Trigonal Li4TaBiV2O12 from first principles

This crystal was derived from Li2TaNbO6 (R3; itself made from LiNbO3 by substitution) by replacing 50% of the Ta by Bi in an ordered pattern, then replacing Nb by V.

How was it computed?
The geometry is from PBEsol (our DFT code, 420 eV cutoff) under symmetry constraints. Single-point runs followed with r2SCAN (VASP). Values from the machine-learned potential MACE-MPA-0 follow a separate relaxation.

Computing times, on virtual CPUs of a shared Intel Xeon (Granite Rapids) server
Method | k-points | One run
PBEsol (our DFT code) | 4×4×4 | 68 s on 1 CPU
r2SCAN (VASP) | 4×4×4 | not given
MACE-MPA-0 | n/a | under 1 s on 1 CPU
One run is the wall time to compute the 20-atom cell from scratch, at fixed geometry with those k-points, plus any analysis of its bands, orbitals and charges, which differs between methods.

Spin-orbit coupling is left out of the properties listed below, though the crystal holds Bi. In r2SCAN, the valence edge lies off the points of symmetry and was only roughly located, which at times puts the hole mass 10% or more off.

Where are the atoms?
data_Li4TaBiV2O12
_symmetry_space_group_name_H-M 'R3'
_symmetry_Int_Tables_number 146
_cell_length_a 5.085
_cell_length_b 5.085
_cell_length_c 27.13
_cell_angle_alpha 90
_cell_angle_beta 90
_cell_angle_gamma 120
loop_
_atom_site_label
_atom_site_fract_x
_atom_site_fract_y
_atom_site_fract_z
Li1 0 0 0.3636
Li2 0 0 0.8592
Li3 0 0 0.105
Li4 0 0 0.6044
O1 0.3429 0.2959 0.3046
O2 0.0067 0.6188 0.1355
O3 0.0417 0.3822 0.2176
O4 0.3162 0.0384 0.0515
V1 0 0 0.4984
V2 0 0 0.9998
Bi1 0 0 0.2484
Ta1 0 0 0.7501

What does the calculation predict?
Property | Method and value
Band gap (eV) | PBEsol gives 1.37, r2SCAN gives 1.67
Formation energy (eV/atom) | PBEsol gives −2.144
Volume per atom (Å³) | PBEsol gives 10.12, MACE-MPA-0 gives 10.59
Bulk modulus (GPa) | PBEsol gives 106, MACE-MPA-0 gives 95
Harmonic-mean hole mass (m_e) | PBEsol gives 1.61, r2SCAN gives 1.76

In PBEsol the gap is indirect; the valence edge is mainly O p; the conduction edge is mainly O p and V d.

What is known of its stability?
At 0 K, PBEsol finds no imaginary vibration at the zone centre.